Ta4CoNi3Si4 (Pm)

This crystal was derived from Ti4CoNi3Si4 (Pm; itself made from TiNiSi by substitution) by replacing Ti by Ta.

We optimised the atoms and lattice with plane-wave PBE in VASP, keeping the symmetry. For comparison we relaxed it with the machine-learned potential MACE-MPA-0 and MS2 (VASP).

Computing times, on virtual CPUs of a shared server
Method | k-points | One run
PBE (VASP) | 5×9×5 | 1.8 min on 6 CPUs
MS2 (VASP) | 5×9×5 | 3.3 min on 16 CPUs
MACE-MPA-0 | n/a | under 1 s on 1 CPU
One run is the wall time to compute the 12-atom cell from scratch, at fixed geometry with those k-points, plus any analysis of its bands, orbitals and charges, which differs between methods.

The density of states is a broadened average over interpolated bands, and can be 20% or more from the value at the Fermi level itself. The properties listed below are for a state with no moment on Co or Ni. A review of the runs doubts the density of states, as the average over energy may be far from the value at the Fermi level itself, and can even change the other way.

data_Ta4CoNi3Si4
_symmetry_space_group_name_H-M 'Pm'
_symmetry_Int_Tables_number 6
_cell_length_a 6.219
_cell_length_b 3.68
_cell_length_c 7.074
_cell_angle_alpha 90
_cell_angle_beta 90.27
_cell_angle_gamma 90
loop_
_atom_site_label
_atom_site_fract_x
_atom_site_fract_y
_atom_site_fract_z
Si1 0.2239 0.5 0.3834
Si2 0.7775 0 0.6199
Si3 0.7208 0.5 0.1178
Si4 0.2786 0 0.8795
Ta1 0.9831 0.5 0.8228
Ta2 0.0203 0 0.1776
Ta3 0.4775 0.5 0.675
Ta4 0.522 0 0.325
Co1 0.1441 0 0.5615
Ni1 0.8538 0.5 0.4364
Ni2 0.3456 0.5 0.0688
Ni3 0.6528 0 0.9321

Formation energy (eV/atom): PBE gives −0.687, MACE-MPA-0 gives −0.707
Volume per atom (Å³): PBE gives 13.49, MACE-MPA-0 gives 13.32, MS2 gives 13.05
Bulk modulus (GPa): MACE-MPA-0 gives 247
Density of states within 0.4 eV of E_F (states/eV per atom): PBE gives 0.59, MS2 gives 0.53

It has no band gap in PBE, and the states at the Fermi level are mainly Ta d and Ni d.

At 0 K, MACE-MPA-0 finds no imaginary vibration in a supercell of 48 atoms.